Relaxed structures: HfZr2TiSi4

Hydrostatic pressure was applied to HfZr2TiSi4. The atoms and the lattice relaxed at each pressure.

HfZr2TiSi4 (Pmm2), unstable to distortion according to a learned potential, relaxed in LDA (VASP):
{"group": "Pmm2", "cell": {"a": 3.748, "b": 7.506, "c": 4.681}, "sites": [["Hf", "1c", 0.5, 0, 0.5933], ["Si", "2g", 0, 0.2615, 0.5192], ["Si", "2h", 0.5, 0.2506, 0.0946], ["Ti", "1d", 0.5, 0.5, 0.5021], ["Zr", "1a", 0, 0, 0.0894], ["Zr", "1b", 0, 0.5, 0.9937]]}

HfZr2TiSi4 (Pmm2), unstable to distortion according to a learned potential, relaxed in r2SCAN+rVV10 (VASP):
{"group": "Pmm2", "cell": {"a": 3.769, "b": 7.569, "c": 4.803}, "sites": [["Hf", "1c", 0.5, 0, 0.5877], ["Si", "2g", 0, 0.2619, 0.5118], ["Si", "2h", 0.5, 0.2496, 0.1049], ["Ti", "1d", 0.5, 0.5, 0.5037], ["Zr", "1a", 0, 0, 0.0851], ["Zr", "1b", 0, 0.5, 0.9961]]}

HfZr2TiSi4 (Pmm2), at 4 GPa, relaxed in LDA (VASP):
{"group": "Pmm2", "cell": {"a": 3.725, "b": 7.473, "c": 4.593}, "sites": [["Hf", "1c", 0.5, 0, 0.5924], ["Si", "2g", 0, 0.261, 0.5217], ["Si", "2h", 0.5, 0.2511, 0.091], ["Ti", "1d", 0.5, 0.5, 0.5053], ["Zr", "1a", 0, 0, 0.087], ["Zr", "1b", 0, 0.5, 0.9958]]}

HfZr2TiSi4 (Pmm2), at 8 GPa, relaxed in LDA (VASP):
{"group": "Pmm2", "cell": {"a": 3.733, "b": 7.594, "c": 4.339}, "sites": [["Hf", "1c", 0.5, 0, 0.551], ["Si", "2g", 0, 0.2572, 0.5507], ["Si", "2h", 0.5, 0.2534, 0.0511], ["Ti", "1d", 0.5, 0.5, 0.5503], ["Zr", "1a", 0, 0, 0.0509], ["Zr", "1b", 0, 0.5, 0.0503]]}

HfZr2TiSi4 (Pmm2), at 12 GPa, relaxed in LDA (VASP):
{"group": "Pmm2", "cell": {"a": 3.716, "b": 7.572, "c": 4.267}, "sites": [["Hf", "1c", 0.5, 0, 0.5507], ["Si", "2g", 0, 0.2571, 0.5508], ["Si", "2h", 0.5, 0.2536, 0.0508], ["Ti", "1d", 0.5, 0.5, 0.5507], ["Zr", "1a", 0, 0, 0.0507], ["Zr", "1b", 0, 0.5, 0.0507]]}

HfZr2TiSi4 (Pmm2), at 12 GPa, relaxed in r2SCAN+rVV10 (VASP):
{"group": "Pmm2", "cell": {"a": 3.76, "b": 7.615, "c": 4.332}, "sites": [["Hf", "1c", 0.5, 0, 0.5506], ["Si", "2g", 0, 0.2567, 0.5507], ["Si", "2h", 0.5, 0.2532, 0.0506], ["Ti", "1d", 0.5, 0.5, 0.551], ["Zr", "1a", 0, 0, 0.0507], ["Zr", "1b", 0, 0.5, 0.051]]}
